Monoclinic Sr2Pt2Sn from first principles

The starting structure is a calculated one, made by putting other elements into a structure from the Materials Project or the Crystallography Open Database and relaxing it with the learned potential PET-OMat.

Method
r2SCAN: meta-GGA DFT (our DFT code), gave the structure
HSE06: hybrid DFT (our DFT code), at the r2SCAN geometry
PBEsol: plane-wave DFT (our DFT code), relaxed for itself
SevenNet-l3i5: machine-learned potential, relaxed for itself

Computing times, on virtual CPUs of a shared AMD EPYC server
Method | k-points | One run
r2SCAN (our DFT code) | 6×6×4 | 97 s on 1 CPU
r2SCAN (VASP) | 6×6×4 | not given
PBEsol (our DFT code) | 6×6×4 | 1.8 min on 1 CPU
mBEEF (VASP) | 6×6×4 | not given
r2SCAN+SOC (our DFT code) | 6×6×4 | 1.8 min on 2 CPUs
HSE06 (our DFT code) | 6×6×4 | 80 s on 8 CPUs
HISS (our DFT code) | 6×6×4 | 60 s on 8 CPUs
SevenNet-l3i5 | n/a | under 1 s on 1 CPU
One run is the wall time to compute the 10-atom cell from scratch, at fixed geometry with those k-points, plus any analysis of its bands, orbitals and charges, which differs between methods.

HSE06 tends to make a metal's bands too wide and its moments too large, so a GGA is often nearer to measurement. The density of states is a broadened average over interpolated bands, and can be 20% or more from the value at the Fermi level itself.

Structure
The crystal is monoclinic (C2/c). Its primitive cell in POSCAR format:
Sr2Pt2Sn
1.0
5.0891 -2.991 0.0052
5.0891 2.991 0.0052
-1.8704 0 8.2327
Sr Sn Pt
4 2 4
Direct
0.0111 0.2874 0.1483
0.9889 0.7126 0.8517
0.7126 0.9889 0.3517
0.2874 0.0111 0.6483
0.3726 0.6274 0.25
0.6274 0.3726 0.75
0.7693 0.4995 0.499
0.2307 0.5005 0.501
0.5005 0.2307 0.001
0.4995 0.7693 0.999

Properties
Property | r2SCAN | HSE06 | PBEsol | SevenNet-l3i5
Formation energy (eV/atom) | −0.960 | n/a | −0.865 | −0.892
Volume per atom (Å³) | 25.07 | n/a | 24.36 | 25.75
Bulk modulus (GPa) | n/a | n/a | 72 | 59
Density of states at E_F (states/eV per atom) | 0.49 | 0.42 | 0.52 | n/a
Shear modulus (GPa) | n/a | n/a | 32 | 20
Debye temperature from elasticity (K) | n/a | n/a | 213 | 171
Highest phonon at Γ (cm⁻¹) | n/a | n/a | 175 | 149

It has no band gap in r2SCAN. It has none in HSE06 or HISS either.

Stability
At 0 K, PBEsol finds no imaginary vibration at the zone centre, though SevenNet-l3i5 finds a vibration that is very soft or unstable.